Relaxed structures: InGaNSb

Biaxial strain was applied to InGaNSb in the (10-10) plane. Positive strain is tensile. Indices refer to the conventional cell of the ordered crystal (R3m). The atoms and the rest of the lattice relaxed, so that the only stress is the imposed one.

InGaNSb (R3m), +0.8% biaxial strain in the (10-10) plane, relaxed in PBE (VASP):
{"group": "Cm", "cell": {"a": 6.77, "b": 3.976, "c": 7.084, "beta": 108.13}, "sites": [["Ga", "2a", 0.4756, 0.5, 0.9312], ["In", "2a", 0.0189, 0.5, 0.5566], ["N", "2a", 0.3809, 0.5, 0.6413], ["Sb", "2a", 0.3745, 0, 0.1209]]}

InGaNSb (R3m), +1.6% biaxial strain in the (10-10) plane, relaxed in PBE (VASP):
{"group": "Cm", "cell": {"a": 6.714, "b": 4.007, "c": 7.115, "beta": 107.5}, "sites": [["Ga", "2a", 0.4742, 0.5, 0.93], ["In", "2a", 0.0187, 0.5, 0.557], ["N", "2a", 0.3814, 0.5, 0.642], ["Sb", "2a", 0.3757, 0, 0.121]]}

InGaNSb (R3m), +2.4% biaxial strain in the (10-10) plane, relaxed in PBE (VASP):
{"group": "Cm", "cell": {"a": 6.665, "b": 4.039, "c": 7.15, "beta": 106.97}, "sites": [["Ga", "2a", 0.0271, 0, 0.0712], ["In", "2a", 0.4816, 0, 0.4425], ["N", "2a", 0.1182, 0, 0.3573], ["Sb", "2a", 0.123, 0.5, 0.879]]}

InGaNSb (R3m), +2.4% biaxial strain in the (10-10) plane, other dimensions held, relaxed in PBE (VASP):
{"group": "Cm", "cell": {"a": 6.832, "b": 4.039, "c": 7.209, "beta": 108.41}, "sites": [["Ga", "2a", 0.4756, 0.5, 0.9303], ["In", "2a", 0.0178, 0.5, 0.5575], ["N", "2a", 0.3803, 0.5, 0.6434], ["Sb", "2a", 0.3763, 0, 0.1188]]}
